Relaxed structures: HfSnO4

In HfSnO4, every O atom was replaced by S or Se. Each began in the structure of HfSnO4, and the atoms and the lattice relaxed within its symmetry.

HfSnS4 (Cmmm), unstable to distortion according to a learned potential, relaxed in PBEsol (Quantum ESPRESSO):
{"group": "Cmmm", "cell": {"a": 8.454, "b": 8.589, "c": 3.723}, "sites": [["Hf", "2c", 0, 0.5, 0.5], ["S", "4h", 0.1987, 0, 0.5], ["S", "4i", 0, 0.3071, 0], ["Sn", "2a", 0, 0, 0]]}
